Relaxed structures: Zn2ZrTiO6

Biaxial strain was applied to Zn2ZrTiO6 in the (001) plane. Positive strain is tensile. Indices refer to the conventional cell of the ordered crystal (C2/m). The atoms and the rest of the lattice relaxed, so that the only stress is the imposed one.

Zn2ZrTiO6 (C2/m), -2% biaxial strain in the (001) plane, relaxed in PBE:
{"group": "C2/m", "cell": {"a": 12.44, "b": 3.104, "c": 6.775, "beta": 107.07}, "sites": [["O", "4i", 0.0021, 0, 0.2076], ["O", "4i", 0.1059, 0.5, 0.5644], ["O", "4i", 0.1766, 0.5, 0.084], ["Ti", "2c", 0, 0, 0.5], ["Zn", "4i", 0.231, 0.5, 0.8062], ["Zr", "2b", 0, 0.5, 0]]}

Zn2ZrTiO6 (C2/m), -1% biaxial strain in the (001) plane, relaxed in PBE:
{"group": "C2/m", "cell": {"a": 12.567, "b": 3.135, "c": 6.749, "beta": 107.77}, "sites": [["O", "4i", 0.0037, 0, 0.2076], ["O", "4i", 0.1047, 0.5, 0.5678], ["O", "4i", 0.1762, 0.5, 0.0837], ["Ti", "2c", 0, 0, 0.5], ["Zn", "4i", 0.2324, 0.5, 0.8076], ["Zr", "2b", 0, 0.5, 0]]}

Zn2ZrTiO6 (C2/m), +1% biaxial strain in the (001) plane, relaxed in PBE:
{"group": "C2/m", "cell": {"a": 12.821, "b": 3.199, "c": 6.692, "beta": 109.16}, "sites": [["O", "4i", 0.0062, 0, 0.2075], ["O", "4i", 0.1024, 0.5, 0.5737], ["O", "4i", 0.1755, 0.5, 0.0846], ["Ti", "2c", 0, 0, 0.5], ["Zn", "4i", 0.2349, 0.5, 0.8099], ["Zr", "2b", 0, 0.5, 0]]}

Zn2ZrTiO6 (C2/m), +2% biaxial strain in the (001) plane, relaxed in PBE:
{"group": "C2/m", "cell": {"a": 12.948, "b": 3.23, "c": 6.665, "beta": 109.89}, "sites": [["O", "4i", 0.0072, 0, 0.2075], ["O", "4i", 0.1014, 0.5, 0.5767], ["O", "4i", 0.1753, 0.5, 0.0855], ["Ti", "2c", 0, 0, 0.5], ["Zn", "4i", 0.2362, 0.5, 0.8109], ["Zr", "2b", 0, 0.5, 0]]}

Zn2ZrTiO6 (C2/m), +2% biaxial strain in the (001) plane, other dimensions held, relaxed in PBE:
{"group": "C2/m", "cell": {"a": 12.947, "b": 3.23, "c": 6.734, "beta": 108.8}, "sites": [["O", "4i", 0.0068, 0, 0.2069], ["O", "4i", 0.1014, 0.5, 0.577], ["O", "4i", 0.1754, 0.5, 0.0845], ["Ti", "2c", 0, 0, 0.5], ["Zn", "4i", 0.2343, 0.5, 0.8117], ["Zr", "2b", 0, 0.5, 0]]}
